Relaxed structures: Ba2PdAg3Ga4

In Ba2PdAg3Ga4, a fraction x of the Ba atoms was replaced by Sr. Every composition used one cell of 20 atoms with 4 of these sites, and the atoms and the lattice relaxed.

Ba2PdAg3Ga4 (P-4m2), relaxed in r2SCAN (doubtful: the k-mesh, or the interpolation on it, may be too coarse):
{"group": "P-4m2", "cell": {"a": 4.574, "c": 11.009}, "sites": [["Ag", "1b", 0.5, 0.5, 0], ["Ag", "2g", 0, 0.5, 0.3677], ["Ba", "2g", 0, 0.5, 0.752], ["Ga", "1c", 0.5, 0.5, 0.5], ["Ga", "1d", 0, 0, 0.5], ["Ga", "2g", 0, 0.5, 0.1099], ["Pd", "1a", 0, 0, 0]]}

Ba2PdAg3Ga4 (P-4m2), relaxed in PBEsol:
{"group": "P-4m2", "cell": {"a": 4.525, "c": 10.812}, "sites": [["Ag", "1b", 0.5, 0.5, 0], ["Ag", "2g", 0, 0.5, 0.3664], ["Ba", "2g", 0, 0.5, 0.7517], ["Ga", "1c", 0.5, 0.5, 0.5], ["Ga", "1d", 0, 0, 0.5], ["Ga", "2g", 0, 0.5, 0.1135], ["Pd", "1a", 0, 0, 0]]}

Ba2PdAg3Ga4 (P-4m2), relaxed in HSE06:
{"group": "P-4m2", "cell": {"a": 4.604, "c": 11.081}, "sites": [["Ag", "1b", 0.5, 0.5, 0], ["Ag", "2g", 0, 0.5, 0.3649], ["Ba", "2g", 0, 0.5, 0.7525], ["Ga", "1c", 0.5, 0.5, 0.5], ["Ga", "1d", 0, 0, 0.5], ["Ga", "2g", 0, 0.5, 0.1073], ["Pd", "1a", 0, 0, 0]]}

Ba3SrPd2Ag6Ga8 (Fmm2), relaxed in PBEsol:
{"group": "Fmm2", "cell": {"a": 8.998, "b": 9.01, "c": 21.511}, "sites": [["Ag", "4a", 0, 0, 0.4263], ["Ag", "4a", 0, 0, 0.9419], ["Ag", "8b", 0.25, 0.25, 0.0677], ["Ag", "8d", 0.2435, 0, 0.7484], ["Ba", "4a", 0, 0, 0.1235], ["Ba", "8b", 0.25, 0.25, 0.3747], ["Ga", "4a", 0, 0, 0.302], ["Ga", "4a", 0, 0, 0.8108], ["Ga", "8b", 0.25, 0.25, 0.1911], ["Ga", "8c", 0, 0.2357, 0.5011], ["Ga", "8d", 0.2355, 0, 0.5013], ["Pd", "8c", 0, 0.2444, 0.7487], ["Sr", "4a", 0, 0, 0.6293]]}

Ba3SrPd2Ag6Ga8 (Fmm2), relaxed in HSE06 (doubtful: the cells may differ in a second way, such as a distortion that only some of them made, so their differences needn't come from the stated change):
{"group": "Fmm2", "cell": {"a": 9.366, "b": 9.372, "c": 21.053}, "sites": [["Ag", "4a", 0, 0, 0.0815], ["Ag", "4a", 0, 0, 0.5511], ["Ag", "8b", 0.25, 0.25, 0.4326], ["Ag", "8c", 0, 0.2417, 0.7515], ["Ba", "4a", 0, 0, 0.3793], ["Ba", "8b", 0.25, 0.25, 0.1254], ["Ga", "4a", 0, 0, 0.2074], ["Ga", "4a", 0, 0, 0.6919], ["Ga", "8b", 0.25, 0.25, 0.304], ["Ga", "8c", 0, 0.2193, 0.9983], ["Ga", "8d", 0.219, 0, 0.9981], ["Pd", "8d", 0.2411, 0, 0.7518], ["Sr", "4a", 0, 0, 0.8656]]}

BaSrPdAg3Ga4 (I212121), relaxed in PBEsol:
{"group": "I2_12_12_1", "cell": {"a": 6.296, "b": 6.324, "c": 21.554}, "sites": [["Ag", "4a", 0.2385, 0, 0.25], ["Ag", "4c", 0, 0.25, 0.4386], ["Ag", "4c", 0, 0.25, 0.9265], ["Ba", "4c", 0, 0.25, 0.6237], ["Ga", "4b", 0.25, 0.0221, 0], ["Ga", "4b", 0.25, 0.4784, 0], ["Ga", "4c", 0, 0.25, 0.3126], ["Ga", "4c", 0, 0.25, 0.8048], ["Pd", "4a", 0.2406, 0.5, 0.25], ["Sr", "4c", 0, 0.25, 0.1284]]}

BaSr3Pd2Ag6Ga8 (Fmm2), relaxed in PBEsol:
{"group": "Fmm2", "cell": {"a": 8.826, "b": 8.834, "c": 21.655}, "sites": [["Ag", "4a", 0, 0, 0.0742], ["Ag", "4a", 0, 0, 0.5634], ["Ag", "8b", 0.25, 0.25, 0.4325], ["Ag", "8c", 0, 0.2444, 0.7486], ["Ba", "4a", 0, 0, 0.3761], ["Ga", "4a", 0, 0, 0.1929], ["Ga", "4a", 0, 0, 0.6853], ["Ga", "8b", 0.25, 0.25, 0.309], ["Ga", "8c", 0, 0.2401, 0.0014], ["Ga", "8d", 0.2402, 0, 0.0011], ["Pd", "8d", 0.2454, 0, 0.7487], ["Sr", "4a", 0, 0, 0.872], ["Sr", "8b", 0.25, 0.25, 0.1266]]}

BaSr3Pd2Ag6Ga8 (Fmm2), relaxed in HSE06 (doubtful: the cells may differ in a second way, such as a distortion that only some of them made, so their differences needn't come from the stated change):
{"group": "Fmm2", "cell": {"a": 9.203, "b": 9.213, "c": 21.036}, "sites": [["Ag", "4a", 0, 0, 0.0857], ["Ag", "4a", 0, 0, 0.5528], ["Ag", "8b", 0.25, 0.25, 0.4341], ["Ag", "8c", 0, 0.2358, 0.7476], ["Ba", "4a", 0, 0, 0.3799], ["Ga", "4a", 0, 0, 0.2076], ["Ga", "4a", 0, 0, 0.6822], ["Ga", "8b", 0.25, 0.25, 0.304], ["Ga", "8c", 0, 0.22, 0.0019], ["Ga", "8d", 0.2203, 0, 0.0018], ["Pd", "8d", 0.2373, 0, 0.7477], ["Sr", "4a", 0, 0, 0.8679], ["Sr", "8b", 0.25, 0.25, 0.125]]}

Sr2PdAg3Ga4 (P-4m2), relaxed in r2SCAN (doubtful: the k-mesh, or the interpolation on it, may be too coarse):
{"group": "P-4m2", "cell": {"a": 4.426, "c": 10.903}, "sites": [["Ag", "1b", 0.5, 0.5, 0], ["Ag", "2g", 0, 0.5, 0.3624], ["Ga", "1c", 0.5, 0.5, 0.5], ["Ga", "1d", 0, 0, 0.5], ["Ga", "2g", 0, 0.5, 0.1199], ["Pd", "1a", 0, 0, 0], ["Sr", "2g", 0, 0.5, 0.7524]]}

Sr2PdAg3Ga4 (P-4m2), relaxed in PBEsol:
{"group": "P-4m2", "cell": {"a": 4.368, "c": 10.873}, "sites": [["Ag", "1b", 0.5, 0.5, 0], ["Ag", "2g", 0, 0.5, 0.362], ["Ga", "1c", 0.5, 0.5, 0.5], ["Ga", "1d", 0, 0, 0.5], ["Ga", "2g", 0, 0.5, 0.1224], ["Pd", "1a", 0, 0, 0], ["Sr", "2g", 0, 0.5, 0.7526]]}

Sr2PdAg3Ga4 (P-4m2), relaxed in HSE06:
{"group": "P-4m2", "cell": {"a": 4.466, "c": 10.95}, "sites": [["Ag", "1b", 0.5, 0.5, 0], ["Ag", "2g", 0, 0.5, 0.3601], ["Ga", "1c", 0.5, 0.5, 0.5], ["Ga", "1d", 0, 0, 0.5], ["Ga", "2g", 0, 0.5, 0.117], ["Pd", "1a", 0, 0, 0], ["Sr", "2g", 0, 0.5, 0.7529]]}
